Relaxed structures: PuOI

In PuOI, every Pu atom was replaced by Y, Nd or Sm. Each began in the structure of PuOI, and the atoms and the lattice relaxed within its symmetry.

PuOI (P4/nmm), spin-polarized, relaxed in rVV10:
{"group": "P4/nmm", "origin": 2, "cell": {"a": 4.041, "c": 9.158}, "sites": [["I", "2c", 0.25, 0.25, 0.3338], ["O", "2a", 0.25, 0.75, 0], ["Pu", "2c", 0.25, 0.25, 0.871]]}

PuOI (P4/nmm), spin-polarized, relaxed in r2SCAN+D3(BJ):
{"group": "P4/nmm", "origin": 2, "cell": {"a": 4.003, "c": 9.147}, "sites": [["I", "2c", 0.25, 0.25, 0.3301], ["O", "2a", 0.25, 0.75, 0], ["Pu", "2c", 0.25, 0.25, 0.8688]]}

YOI (P4/nmm), relaxed in rVV10:
{"group": "P4/nmm", "origin": 2, "cell": {"a": 3.959, "c": 9.221}, "sites": [["I", "2c", 0.25, 0.25, 0.3278], ["O", "2a", 0.25, 0.75, 0], ["Y", "2c", 0.25, 0.25, 0.8808]]}

YOI (P4/nmm), relaxed in r2SCAN+D3(BJ):
{"group": "P4/nmm", "origin": 2, "cell": {"a": 3.922, "c": 9.229}, "sites": [["I", "2c", 0.25, 0.25, 0.323], ["O", "2a", 0.25, 0.75, 0], ["Y", "2c", 0.25, 0.25, 0.8824]]}

YOI (P4/nmm), held on the lattice of PuOI, relaxed in rVV10:
{"group": "P4/nmm", "origin": 2, "cell": {"a": 4.041, "c": 9.158}, "sites": [["I", "2c", 0.25, 0.25, 0.3254], ["O", "2a", 0.25, 0.75, 0], ["Y", "2c", 0.25, 0.25, 0.8838]]}

YOI (P4/nmm), held on the lattice of PuOI, relaxed in r2SCAN+D3(BJ):
{"group": "P4/nmm", "origin": 2, "cell": {"a": 4.003, "c": 9.146}, "sites": [["I", "2c", 0.25, 0.25, 0.3208], ["O", "2a", 0.25, 0.75, 0], ["Y", "2c", 0.25, 0.25, 0.8852]]}
